Tetragonal Ti2TaPd from first principles

Ti2TaPd was modelled from Ti2MoPd (P4/mmm) by replacing Mo by Ta.

We optimised the atoms and lattice with plane-wave r2SCAN in our DFT code, keeping the symmetry. For comparison we relaxed it with PBEsol (our DFT code).

Computing times, on virtual CPUs of a shared Intel Xeon server
Method | k-points | One run
r2SCAN (our DFT code) | 11×11×6 | 37 s on 1 CPU
PBEsol (our DFT code) | 11×11×6 | 32 s on 1 CPU
LAK (VASP) | 11×11×6 | not given
One run is the wall time to compute the 4-atom cell from scratch, at fixed geometry with those k-points, plus any analysis of its bands, orbitals and charges, which differs between methods.

The plasma energy is the unscreened one, from the bands' slopes on the Fermi surface, which was sampled on a fine grid of its own, and not on the k-mesh. It is not the plasmon's energy, which is shifted by transitions between bands. Among metals that have been measured, Drude fits to optical data mostly come within 10% of such values for simple and noble metals. They are up to about 40% lower for transition metals and their compounds, and lower still for strongly correlated ones. The mean over directions is a root mean square, and can be far from the value in any one direction: here the values in the basal plane and along c differ by a factor of up to 1.6. Spin-orbit coupling can matter with Ta: in tests on metals with 5d elements, it lowered the plasma energy by 5% typically and 17% at most. The resistivity is only the part that phonons cause in a perfect, ordered crystal, by the Boltzmann equation with harmonic phonons and no thermal expansion. In tests, half of 74 compounds measured 1.1 to 2 times r2SCAN's value, or 1.2 to 2.1 times PBEsol's, in part from their defects. A quarter measured more, carbides often several times as much, and a few about a third less than was computed. Spin-orbit coupling is left out, and can matter with Ta: in tests with Ta, W, Re, Ir and Pt, leaving it out put the resistivity 4 to 36% low. The mean over directions is the inverse of the mean conductivity, and is near a polycrystal's value.

Formation energy (eV/atom): r2SCAN gives −0.327, PBEsol gives −0.337
Volume per atom (Å³): r2SCAN gives 16.39, PBEsol gives 15.99
Resistivity from phonons at 300 K (mean over directions), in μΩ cm: r2SCAN gives 22.3, PBEsol gives 19.5
Drude plasma energy (mean over directions), in eV: r2SCAN gives 5.28, PBEsol gives 5.22

It has no band gap in r2SCAN, and the states at the Fermi level are mainly Ti d and Ta d.

At 0 K, r2SCAN finds no imaginary vibration in a supercell of 128 atoms.

Tetragonal, P4/mmm (No. 123), with a = 3.168 Å, c = 6.533 Å
Ti 2g (0, 0, 0.254)
Ta 1c (1/2, 1/2, 0)
Pd 1d (1/2, 1/2, 1/2)